Relaxed structures: Fe3AlH

In Fe3AlH, the spins of the Fe atoms were started parallel, alternating in sign from one plane of Fe to the next, or absent. Indices refer to the conventional cell of the ordered crystal (Pm-3m). The atoms, the lattice and the sizes of the moments relaxed in each state.

Fe3AlH (Pm-3m), spins ferromagnetic, relaxed in PBEsol (VASP):
{"group": "Pm-3m", "cell": {"a": 3.636}, "sites": [["Al", "1a", 0, 0, 0], ["Fe", "3c", 0, 0.5, 0.5], ["H", "1b", 0.5, 0.5, 0.5]]}

Fe3AlH (started in Pm-3m), spins alternating (111) planes, relaxed in PBEsol (VASP):
{"group": "R-3m", "cell": {"a": 5.016, "c": 6.468}, "sites": [["Al", "3a", 0, 0, 0], ["Fe", "9e", 0, 0.5, 0], ["H", "3b", 0, 0, 0.5]]}

Fe3AlH (Pm-3m), no spin, relaxed in PBEsol (VASP):
{"group": "Pm-3m", "cell": {"a": 3.563}, "sites": [["Al", "1a", 0, 0, 0], ["Fe", "3c", 0, 0.5, 0.5], ["H", "1b", 0.5, 0.5, 0.5]]}
